Relaxed structures: TiVRuSn

In TiVRuSn, one Ru atom in 8 was replaced by Mn or Fe. All runs used one cell of 32 atoms, in which the atoms and the lattice relaxed.

TiVRuSn (F-43m), spin-polarized, relaxed in PBEsol:
{"group": "F-43m", "cell": {"a": 6.288}, "sites": [["Ru", "4c", 0.25, 0.25, 0.25], ["Sn", "4b", 0, 0, 0.5], ["Ti", "4a", 0, 0, 0], ["V", "4d", 0.25, 0.25, 0.75]]}

Mn substituting for Ru in TiVRuSn (F-43m), 1 in 8, spin-polarized, relaxed in PBEsol:
{"group": "F-43m", "cell": {"a": 12.551}, "sites": [["Mn", "4a", 0, 0, 0], ["Ru", "4b", 0, 0, 0.5], ["Ru", "24g", 0.0009, 0.25, 0.75], ["Sn", "16e", 0.1229, 0.1229, 0.8771], ["Sn", "16e", 0.1252, 0.1252, 0.3748], ["Ti", "16e", 0.1243, 0.1243, 0.1243], ["Ti", "16e", 0.1254, 0.1254, 0.6254], ["V", "4c", 0.25, 0.25, 0.25], ["V", "4d", 0.25, 0.25, 0.75], ["V", "24f", 0, 0, 0.25]]}

Fe substituting for Ru in TiVRuSn (F-43m), 1 in 8, spin-polarized, relaxed in PBEsol:
{"group": "F-43m", "cell": {"a": 12.546}, "sites": [["Fe", "4a", 0, 0, 0], ["Ru", "4b", 0, 0, 0.5], ["Ru", "24g", 0.0006, 0.25, 0.75], ["Sn", "16e", 0.123, 0.123, 0.877], ["Sn", "16e", 0.125, 0.125, 0.375], ["Ti", "16e", 0.1245, 0.1245, 0.1245], ["Ti", "16e", 0.1253, 0.1253, 0.6253], ["V", "4c", 0.25, 0.25, 0.25], ["V", "4d", 0.25, 0.25, 0.75], ["V", "24f", 0, 0, 0.2497]]}
